Magnetic moments of TlGe3VO9 (P-6c2)

The starting structure is that of TlGe3TaO9 (P-6c2), with Ta replaced by V.

VASP relaxed the atoms and the lattice in PBE+U, with PBE PAW potentials (O, V_pv, Ge_d, Tl_d), a 520 eV cutoff, Gaussian smearing of 0.05 eV, U = 3.25 eV on V d and 4×4×2 k-points along the computed cell's own vectors. r2SCAN was run once at that geometry, with no U, from the same starting spins. The spins are collinear and spin–orbit coupling is left out, so no moment has an orbital part. An atom's moment is the part within a sphere round it, so the atoms' moments needn't add up to the cell's.

Computing times, on virtual CPUs of a shared server
Method | k-points | Work | Runs | Total CPU time
PBE+U (VASP) | 4×4×2 | 1 cell of 28 atoms, relaxed | 3 | 76 min
r2SCAN (VASP) | 4×4×2 | 1 cell of 28 atoms, fixed geometry | 1 | 55 min
A total includes any relaxation, mostly from another method's geometry, and further runs for band edges, spin states, other properties or references, whose cells and meshes can differ.

The PBE+U formation energy is against the pure elements, each relaxed by the same method but with no U on V. It includes the fitted corrections of Wang et al. (2021) that the Materials Project uses: −0.687 eV for each O and −1.700 eV for each V. In a test on known compounds, such values lay typically 0.05 eV per atom from measured enthalpies, and over 0.18 in one case of ten. It doesn't show whether the crystal is stable against other compounds.

Property | Method and value
Net spin moment of the 28-atom cell | PBE+U gives 0.00 μB, r2SCAN gives 0.00 μB
Formation energy | PBE+U gives −2.017 eV/atom
Volume | PBE+U gives 15.32 Å³ per atom

In PBE+U the state given has no atom with a moment of 0.1 μB or more, and a gap at the computed k-points. Its spins started with sizes of 3 μB on V. The crystal was first relaxed from a start with parallel spins, and one other pattern of signs was then tried at that geometry. That ended with much the same moments as the first. An order that wasn't tried may lie lower. The relaxation kept the symmetry of the atoms and their starting spins. Any distortions of under 0.02 Å were then averaged out.

The crystal is hexagonal (P-6c2). Its 28-atom cell in extended XYZ format, in Å:
28
Lattice="7.0215 0 0 -3.5108 6.0808 0 0 0 10.0444" pbc="T T T"
O 4.732 3.209 2.511
O 3.924 0.378 2.511
O 1.877 2.494 2.511
O 3.098 0.378 7.533
O 2.289 3.209 7.533
O 5.145 2.494 7.533
O 2.68 4.753 1.068
O -0.735 1.383 3.955
O -1.945 6.026 3.955
O -1.945 6.026 1.068
O -0.735 1.383 1.068
O 0.735 1.383 8.977
O -2.68 4.753 8.977
O 1.945 6.026 8.977
O -2.68 4.753 6.09
O 1.945 6.026 6.09
O 2.68 4.753 3.955
O 0.735 1.383 6.09
V 0 0 0
V 0 0 5.022
Ge 3.067 3.828 2.511
Ge 5.293 1.511 2.511
Ge 2.173 0.742 2.511
Ge 1.729 1.511 7.533
Ge 3.955 3.828 7.533
Ge 4.849 0.742 7.533
Tl 0 4.054 0
Tl 0 4.054 5.022

Spin moments in μB, in the same order of atoms:
PBE+U: 0.00 0.00 0.00 0.00 0.00 0.00 0.00 0.00 0.00 0.00 0.00 0.00 0.00 0.00 0.00 0.00 0.00 0.00 0.00 0.00 0.00 0.00 0.00 0.00 0.00 0.00 0.00 0.00
r2SCAN: 0.00 0.00 0.00 0.00 0.00 0.00 0.00 0.00 0.00 0.00 0.00 0.00 0.00 0.00 0.00 0.00 0.00 0.00 0.00 0.00 0.00 0.00 0.00 0.00 0.00 0.00 0.00 0.00